Relaxed structures: Ga3Al2N4P

In Ga3Al2N4P, every P atom was replaced by As or Sb. Each began in the structure of Ga3Al2N4P, and the atoms and the lattice relaxed within its symmetry.

Ga3Al2N4P (R3m), relaxed in OFR2 (VASP):
{"group": "R3m", "cell": {"a": 3.256, "c": 40.777}, "sites": [["Al", "3a", 0, 0, 0.6049], ["Al", "3a", 0, 0, 0.9989], ["Ga", "3a", 0, 0, 0.2096], ["Ga", "3a", 0, 0, 0.3943], ["Ga", "3a", 0, 0, 0.7904], ["N", "3a", 0, 0, 0.3462], ["N", "3a", 0, 0, 0.5583], ["N", "3a", 0, 0, 0.743], ["N", "3a", 0, 0, 0.9522], ["P", "3a", 0, 0, 0.1521]]}

Ga3Al2N4P (R3m), relaxed in HISS (our DFT code):
{"group": "R3m", "cell": {"a": 3.245, "c": 40.375}, "sites": [["Al", "3a", 0, 0, 0.0011], ["Al", "3a", 0, 0, 0.3954], ["Ga", "3a", 0, 0, 0.2091], ["Ga", "3a", 0, 0, 0.6054], ["Ga", "3a", 0, 0, 0.7908], ["N", "3a", 0, 0, 0.0477], ["N", "3a", 0, 0, 0.2569], ["N", "3a", 0, 0, 0.4418], ["N", "3a", 0, 0, 0.6536], ["P", "3a", 0, 0, 0.8482]]}

Ga3Al2N4As (R3m), unstable to distortion according to a learned potential, relaxed in r2SCAN (our DFT code):
{"group": "R3m", "cell": {"a": 3.095, "c": 49.142}, "sites": [["Al", "3a", 0, 0, 0.6104], ["Al", "3a", 0, 0, 0.995], ["As", "3a", 0, 0, 0.1735], ["Ga", "3a", 0, 0, 0.2242], ["Ga", "3a", 0, 0, 0.3807], ["Ga", "3a", 0, 0, 0.7681], ["N", "3a", 0, 0, 0.341], ["N", "3a", 0, 0, 0.5723], ["N", "3a", 0, 0, 0.728], ["N", "3a", 0, 0, 0.9567]]}

Ga3Al2N4As (R3m), unstable to distortion according to a learned potential, relaxed in PBEsol (our DFT code):
{"group": "R3m", "cell": {"a": 3.094, "c": 48.093}, "sites": [["Al", "3a", 0, 0, 0.0044], ["Al", "3a", 0, 0, 0.3903], ["As", "3a", 0, 0, 0.8297], ["Ga", "3a", 0, 0, 0.2288], ["Ga", "3a", 0, 0, 0.6176], ["Ga", "3a", 0, 0, 0.7778], ["N", "3a", 0, 0, 0.0438], ["N", "3a", 0, 0, 0.27], ["N", "3a", 0, 0, 0.4294], ["N", "3a", 0, 0, 0.6582]]}

Ga3Al2N4As (R3m), unstable to distortion according to a learned potential, relaxed in OFR2 (VASP):
{"group": "R3m", "cell": {"a": 3.094, "c": 48.431}, "sites": [["Al", "3a", 0, 0, 0.0046], ["Al", "3a", 0, 0, 0.3901], ["As", "3a", 0, 0, 0.8285], ["Ga", "3a", 0, 0, 0.2298], ["Ga", "3a", 0, 0, 0.6181], ["Ga", "3a", 0, 0, 0.7773], ["N", "3a", 0, 0, 0.0436], ["N", "3a", 0, 0, 0.2706], ["N", "3a", 0, 0, 0.4289], ["N", "3a", 0, 0, 0.6584]]}

Ga3Al2N4As (R3m), unstable to distortion according to a learned potential, relaxed in HSE06 (our DFT code):
{"group": "R3m", "cell": {"a": 3.091, "c": 49.201}, "sites": [["Al", "3a", 0, 0, 0.6105], ["Al", "3a", 0, 0, 0.995], ["As", "3a", 0, 0, 0.1737], ["Ga", "3a", 0, 0, 0.2244], ["Ga", "3a", 0, 0, 0.3806], ["Ga", "3a", 0, 0, 0.768], ["N", "3a", 0, 0, 0.341], ["N", "3a", 0, 0, 0.5724], ["N", "3a", 0, 0, 0.7279], ["N", "3a", 0, 0, 0.9567]]}

Ga3Al2N4Sb (R3m), relaxed in r2SCAN (our DFT code):
{"group": "R3m", "cell": {"a": 3.134, "c": 49.949}, "sites": [["Al", "3a", 0, 0, 0.0048], ["Al", "3a", 0, 0, 0.3884], ["Ga", "3a", 0, 0, 0.2339], ["Ga", "3a", 0, 0, 0.6202], ["Ga", "3a", 0, 0, 0.7735], ["N", "3a", 0, 0, 0.0427], ["N", "3a", 0, 0, 0.2736], ["N", "3a", 0, 0, 0.426], ["N", "3a", 0, 0, 0.6594], ["Sb", "3a", 0, 0, 0.8275]]}

Ga3Al2N4Sb (R3m), relaxed in PBEsol (our DFT code):
{"group": "R3m", "cell": {"a": 3.133, "c": 48.565}, "sites": [["Al", "3a", 0, 0, 0.6108], ["Al", "3a", 0, 0, 0.9959], ["Ga", "3a", 0, 0, 0.2241], ["Ga", "3a", 0, 0, 0.3819], ["Ga", "3a", 0, 0, 0.7699], ["N", "3a", 0, 0, 0.3416], ["N", "3a", 0, 0, 0.5719], ["N", "3a", 0, 0, 0.7289], ["N", "3a", 0, 0, 0.9567], ["Sb", "3a", 0, 0, 0.1684]]}

Ga3Al2N4Sb (R3m), relaxed in OFR2 (VASP):
{"group": "R3m", "cell": {"a": 3.133, "c": 49.336}, "sites": [["Al", "3a", 0, 0, 0.0046], ["Al", "3a", 0, 0, 0.3888], ["Ga", "3a", 0, 0, 0.2321], ["Ga", "3a", 0, 0, 0.6193], ["Ga", "3a", 0, 0, 0.7746], ["N", "3a", 0, 0, 0.043], ["N", "3a", 0, 0, 0.2724], ["N", "3a", 0, 0, 0.427], ["N", "3a", 0, 0, 0.659], ["Sb", "3a", 0, 0, 0.8292]]}

Ga3Al2N4Sb (R3m), relaxed in HISS (our DFT code):
{"group": "R3m", "cell": {"a": 3.112, "c": 49.779}, "sites": [["Al", "3a", 0, 0, 0.0049], ["Al", "3a", 0, 0, 0.3884], ["Ga", "3a", 0, 0, 0.2343], ["Ga", "3a", 0, 0, 0.6204], ["Ga", "3a", 0, 0, 0.7732], ["N", "3a", 0, 0, 0.0427], ["N", "3a", 0, 0, 0.2738], ["N", "3a", 0, 0, 0.426], ["N", "3a", 0, 0, 0.6594], ["Sb", "3a", 0, 0, 0.8271]]}

Ga3Al2N4Sb (R3m), relaxed in HSE06 (our DFT code):
{"group": "R3m", "cell": {"a": 3.129, "c": 49.157}, "sites": [["Al", "3a", 0, 0, 0.0045], ["Al", "3a", 0, 0, 0.3888], ["Ga", "3a", 0, 0, 0.2318], ["Ga", "3a", 0, 0, 0.6191], ["Ga", "3a", 0, 0, 0.7747], ["N", "3a", 0, 0, 0.043], ["N", "3a", 0, 0, 0.2722], ["N", "3a", 0, 0, 0.4271], ["N", "3a", 0, 0, 0.6589], ["Sb", "3a", 0, 0, 0.8297]]}
